Relaxed structures: ZrCl4

Biaxial strain was applied to ZrCl4 in the (010) plane. Positive strain is tensile. The atoms and the rest of the lattice relaxed, so that the only stress is the imposed one.

ZrCl4 (P2/c), -2.4% biaxial strain in the (010) plane, relaxed in PBE+D3(BJ) (VASP):
{"group": "P2/c", "cell": {"a": 6.173, "b": 7.559, "c": 6.059, "beta": 108.67}, "sites": [["Cl", "4g", 0.2367, 0.1054, 0.9952], ["Cl", "4g", 0.2586, 0.364, 0.4907], ["Zr", "2e", 0, 0.1674, 0.25]]}

ZrCl4 (P2/c), -1.2% biaxial strain in the (010) plane, relaxed in PBE+D3(BJ) (VASP):
{"group": "P2/c", "cell": {"a": 6.249, "b": 7.476, "c": 6.134, "beta": 108.67}, "sites": [["Cl", "4g", 0.2333, 0.107, 0.9957], ["Cl", "4g", 0.2576, 0.3651, 0.4872], ["Zr", "2e", 0, 0.167, 0.25]]}

ZrCl4 (P2/c), +1.2% biaxial strain in the (010) plane, relaxed in PBE+D3(BJ) (VASP):
{"group": "P2/c", "cell": {"a": 6.401, "b": 7.345, "c": 6.283, "beta": 108.67}, "sites": [["Cl", "4g", 0.2262, 0.1098, 0.9964], ["Cl", "4g", 0.2553, 0.3668, 0.4789], ["Zr", "2e", 0, 0.1659, 0.25]]}

ZrCl4 (P2/c), +2.4% biaxial strain in the (010) plane, relaxed in PBE+D3(BJ) (VASP):
{"group": "P2/c", "cell": {"a": 6.477, "b": 7.289, "c": 6.357, "beta": 108.67}, "sites": [["Cl", "4g", 0.2224, 0.1113, 0.9966], ["Cl", "4g", 0.2541, 0.3675, 0.4743], ["Zr", "2e", 0, 0.1651, 0.25]]}

ZrCl4 (P2/c), +2.4% biaxial strain in the (010) plane, other dimensions held, relaxed in PBE+D3(BJ) (VASP):
{"group": "P2/c", "cell": {"a": 6.477, "b": 7.407, "c": 6.357, "beta": 108.67}, "sites": [["Cl", "4g", 0.2224, 0.1093, 0.9968], ["Cl", "4g", 0.2534, 0.3636, 0.4737], ["Zr", "2e", 0, 0.1635, 0.25]]}
